Relaxed structures: Ag2CdSiSSe3

Films of Ag2CdSiSSe3 with (010) faces were cut to different thicknesses. Each has the bulk's composition, and bare surfaces. Indices refer to the conventional cell of the ordered crystal (Cm). On the tetragonal axes of the simpler crystal in which S and Se aren't told apart, (010) is of the type {110}. The in-plane lattice was held at the bulk's, and all atoms relaxed.

Ag2CdSiSSe3 (Cm), relaxed in r2SCAN+D3(BJ)-ATM:
{"group": "Cm", "cell": {"a": 8.056, "b": 8.157, "c": 7.152, "beta": 123.74}, "sites": [["Ag", "4b", 0.0073, 0.2315, 0.9995], ["Cd", "2a", 0.0004, 0.5, 0.5149], ["S", "2a", 0.3867, 0.5, 0.7248], ["Se", "2a", 0.3401, 0, 0.7559], ["Se", "4b", 0.3931, 0.2782, 0.2819], ["Si", "2a", 0.4991, 0.5, 0.5158]]}

The (010) surface of Ag2CdSiSSe3 (Cm), 4.1 Å film, relaxed in HSE06:
8
Lattice="7.28 -0.0669 0 -2.648 6.721 0 0 0 16.8029" pbc="T T F"
Se 1.962 5.319 6.539
Ag 2.858 2.951 7.02
Se 1.47 0.244 8.401
S 4.458 1.6 8.401
Cd 3.945 5.56 8.401
Si 1.01 6.317 8.401
Ag 2.858 2.951 9.783
Se 1.962 5.319 10.264

The (010) surface of Ag2CdSiSSe3 (Cm), 4.1 Å film, relaxed in PBEsol:
8
Lattice="7.1326 0.0001 0 -2.5337 6.607 0 0 0 16.8029" pbc="T T F"
Se 1.935 5.241 6.506
Ag 2.909 2.989 7.056
Se 1.373 0.316 8.401
S 4.407 1.6 8.401
Cd 3.911 5.457 8.401
Si 1.005 6.211 8.401
Ag 2.909 2.989 9.746
Se 1.935 5.241 10.297

The (010) surface of Ag2CdSiSSe3 (Cm), 4.1 Å film, relaxed in r2SCAN:
8
Lattice="7.2487 -0.0507 0 -2.622 6.6911 0 0 0 16.8029" pbc="T T F"
Se 1.93 5.301 6.52
Ag 2.902 2.992 7.044
Se 1.434 0.244 8.401
S 4.459 1.601 8.401
Cd 3.942 5.476 8.401
Si 1.001 6.292 8.401
Ag 2.902 2.992 9.759
Se 1.93 5.301 10.283

The (010) surface of Ag2CdSiSSe3 (Cm), 4.1 Å film, relaxed in r2SCAN+D3(BJ)-ATM:
8
Lattice="7.2146 -0.0482 0 -2.6076 6.6581 0 0 0 16.8029" pbc="T T F"
Se 1.911 5.269 6.519
Ag 2.892 2.969 7.044
Se 1.422 0.27 8.401
S 4.465 1.596 8.401
Cd 3.924 5.454 8.401
Si 0.998 6.266 8.401
Ag 2.892 2.969 9.759
Se 1.911 5.269 10.284

The (010) surface of Ag2CdSiSSe3 (Cm), 8.2 Å film, relaxed in HSE06:
16
Lattice="7.28 -0.0669 0 -2.648 6.721 0 0 0 20.8802" pbc="T T F"
Se 2.07 6.116 6.35
Ag 2.607 3.828 7.134
Se -1.271 6.003 8.024
Si 0.97 6.61 8.196
S 3.522 2.078 8.516
Cd 5.648 3.52 8.907
Se 2.021 5.759 10.081
Ag 4.623 6.396 10.228
Ag 2.307 3.069 10.652
Se -0.295 2.432 10.799
Cd 3.332 0.192 11.973
S -1.442 5.472 12.364
Si 5.934 3.216 12.684
Se 3.693 2.609 12.856
Ag 0.291 0.501 13.747
Se -0.246 2.789 14.53

The (010) surface of Ag2CdSiSSe3 (Cm), 8.2 Å film, relaxed in PBEsol:
16
Lattice="7.1326 0.0001 0 -2.5337 6.607 0 0 0 20.8802" pbc="T T F"
Se 2.216 6.085 6.432
Ag 2.701 3.874 7.341
Se -1.227 5.952 7.942
Si 1.021 6.507 8.249
S 3.426 2.075 8.668
Cd 5.487 3.613 8.94
Ag 4.527 6.241 10.128
Se 1.998 5.607 10.162
Se -0.301 2.303 10.718
Ag 2.227 2.938 10.752
Cd 3.188 0.31 11.94
S -1.408 5.378 12.212
Si 5.854 3.203 12.631
Se 3.606 2.649 12.938
Ag 0.402 0.57 13.539
Se -0.084 2.782 14.448

The (010) surface of Ag2CdSiSSe3 (Cm), 8.2 Å film, relaxed in r2SCAN:
16
Lattice="7.2487 -0.0507 0 -2.622 6.6911 0 0 0 20.8802" pbc="T T F"
Se 2.16 6.139 6.403
Ag 2.671 3.878 7.262
Se -1.252 5.995 7.953
Si 0.99 6.59 8.219
S 3.485 2.073 8.604
Cd 5.594 3.573 8.919
Se 1.98 5.681 10.118
Ag 4.565 6.28 10.138
Ag 2.252 2.96 10.742
Se -0.334 2.361 10.762
Cd 3.281 0.253 11.961
S -1.451 5.444 12.276
Si 5.925 3.219 12.661
Se 3.684 2.625 12.928
Ag 0.358 0.558 13.619
Se -0.153 2.819 14.477

The (010) surface of Ag2CdSiSSe3 (Cm), 8.2 Å film, relaxed in r2SCAN+D3(BJ)-ATM:
16
Lattice="7.2146 -0.0482 0 -2.6076 6.6581 0 0 0 20.8802" pbc="T T F"
Se 2.186 6.133 6.431
Ag 2.664 3.866 7.289
Se -1.244 5.965 7.93
Si 0.988 6.558 8.233
S 3.454 2.063 8.64
Cd 5.564 3.559 8.912
Se 1.962 5.638 10.133
Ag 4.533 6.242 10.103
Se -0.341 2.333 10.748
Ag 2.23 2.937 10.777
Cd 3.261 0.254 11.968
S -1.457 5.416 12.241
Si 5.899 3.205 12.647
Se 3.667 2.611 12.95
Ag 0.361 0.561 13.591
Se -0.117 2.828 14.449

The (010) surface of Ag2CdSiSSe3 (Cm), 12.2 Å film, relaxed in HSE06:
24
Lattice="7.28 -0.0669 0 -2.648 6.721 0 0 0 24.9574" pbc="T T F"
Se 2.058 6.157 6.393
Ag 2.558 3.855 7.092
Se -1.273 6.066 8.061
Si 0.97 6.653 8.248
S 3.578 2.132 8.4
Cd 5.671 3.552 8.84
Se 2.01 5.926 10.183
Ag 2.295 3.304 10.287
Ag 4.666 6.355 10.3
Se -0.226 2.457 10.704
Se 3.715 2.622 12.479
Si 5.917 3.276 12.479
S -1.489 5.489 12.479
Cd 0.864 6.649 12.479
Se -0.226 2.457 14.254
Ag 2.295 3.304 14.67
Ag 4.666 6.355 14.657
Se 2.01 5.926 14.774
Cd 5.671 3.552 16.117
S 3.578 2.132 16.557
Si 0.97 6.653 16.709
Se -1.273 6.066 16.896
Ag 2.558 3.855 17.866
Se 2.058 6.157 18.564

The (010) surface of Ag2CdSiSSe3 (Cm), 12.2 Å film, relaxed in PBEsol:
24
Lattice="7.1326 0.0001 0 -2.5337 6.607 0 0 0 24.9574" pbc="T T F"
Se 2.111 6.096 6.419
Ag 2.558 3.885 7.287
Se -1.244 6.013 8.061
Si 1.015 6.556 8.285
S 3.544 2.141 8.476
Cd 5.562 3.62 8.942
Se 2.045 5.846 10.24
Ag 2.257 3.276 10.274
Ag 4.658 6.23 10.321
Se -0.165 2.346 10.697
Cd 3.401 -0.001 12.479
Se 3.604 2.657 12.479
Si 5.836 3.251 12.479
S -1.442 5.42 12.479
Se -0.165 2.346 14.261
Ag 4.658 6.23 14.636
Ag 2.257 3.276 14.683
Se 2.045 5.846 14.717
Cd 5.562 3.62 16.016
S 3.544 2.141 16.481
Si 1.015 6.556 16.673
Se -1.244 6.013 16.897
Ag 2.558 3.885 17.67
Se 2.111 6.096 18.538

The (010) surface of Ag2CdSiSSe3 (Cm), 12.2 Å film, relaxed in r2SCAN:
24
Lattice="7.2487 -0.0507 0 -2.622 6.6911 0 0 0 24.9574" pbc="T T F"
Se 2.089 6.143 6.405
Ag 2.57 3.883 7.21
Se -1.265 6.072 8.043
Si 0.988 6.635 8.254
S 3.595 2.132 8.432
Cd 5.657 3.597 8.879
Se 2.004 5.898 10.204
Ag 2.272 3.288 10.26
Ag 4.66 6.269 10.294
Se -0.219 2.407 10.703
Se 3.677 2.645 12.479
Si 5.897 3.257 12.479
S -1.486 5.462 12.479
Cd 0.847 6.658 12.479
Se -0.219 2.407 14.254
Ag 2.272 3.288 14.698
Ag 4.66 6.269 14.664
Se 2.004 5.898 14.754
Cd 5.657 3.597 16.079
S 3.595 2.132 16.525
Si 0.988 6.635 16.703
Se -1.265 6.072 16.915
Ag 2.57 3.883 17.748
Se 2.089 6.143 18.552

The (010) surface of Ag2CdSiSSe3 (Cm), 12.2 Å film, relaxed in r2SCAN+D3(BJ)-ATM:
24
Lattice="7.2146 -0.0482 0 -2.6076 6.6581 0 0 0 24.9574" pbc="T T F"
Se 2.097 6.129 6.424
Ag 2.553 3.868 7.232
Se -1.262 6.049 8.047
Si 0.987 6.607 8.269
S 3.578 2.128 8.457
Cd 5.642 3.583 8.888
Se 1.995 5.87 10.217
Ag 2.251 3.271 10.277
Ag 4.644 6.228 10.302
Se -0.216 2.378 10.708
Se 3.653 2.635 12.479
Si 5.87 3.234 12.479
S -1.48 5.434 12.479
Cd 0.837 6.629 12.479
Se -0.216 2.378 14.25
Ag 2.251 3.271 14.68
Se 1.995 5.87 14.74
Ag 4.644 6.228 14.655
Cd 5.642 3.583 16.07
S 3.578 2.128 16.501
Si 0.987 6.607 16.689
Se -1.262 6.049 16.911
Ag 2.553 3.868 17.726
Se 2.097 6.129 18.533
